Relaxed structures: SrZrO3

Biaxial strain was applied to SrZrO3 in the (001) plane. Positive strain is tensile. The atoms and the rest of the lattice relaxed, so that the only stress is the imposed one.

SrZrO3 (Pnma), +0.75% biaxial strain in the (001) plane, relaxed in PBEsol (Quantum ESPRESSO):
{"group": "Pnma", "cell": {"a": 5.859, "b": 8.224, "c": 5.723}, "sites": [["O", "4c", 0.021, 0.75, 0.0751], ["O", "8d", 0.2123, 0.5402, 0.7114], ["Sr", "4c", 0.0355, 0.25, 0.4915], ["Zr", "4a", 0, 0, 0]]}

SrZrO3 (Pnma), +1.5% biaxial strain in the (001) plane, relaxed in PBEsol (Quantum ESPRESSO):
{"group": "Pnma", "cell": {"a": 5.903, "b": 8.285, "c": 5.687}, "sites": [["O", "4c", 0.0214, 0.75, 0.0726], ["O", "8d", 0.2114, 0.5393, 0.7096], ["Sr", "4c", 0.0379, 0.25, 0.4904], ["Zr", "4a", 0, 0, 0]]}

SrZrO3 (Pnma), +2.25% biaxial strain in the (001) plane, relaxed in PBEsol (Quantum ESPRESSO):
{"group": "Pnma", "cell": {"a": 5.946, "b": 8.346, "c": 5.652}, "sites": [["O", "4c", 0.0217, 0.75, 0.0704], ["O", "8d", 0.2107, 0.5386, 0.7082], ["Sr", "4c", 0.0404, 0.25, 0.4893], ["Zr", "4a", 0, 0, 0]]}

SrZrO3 (Pnma), +2.25% biaxial strain in the (001) plane, other dimensions held, relaxed in PBEsol (Quantum ESPRESSO):
{"group": "Pnma", "cell": {"a": 5.946, "b": 8.346, "c": 5.758}, "sites": [["O", "4c", 0.0206, 0.75, 0.071], ["O", "8d", 0.2145, 0.5384, 0.7134], ["Sr", "4c", 0.0358, 0.25, 0.4908], ["Zr", "4a", 0, 0, 0]]}
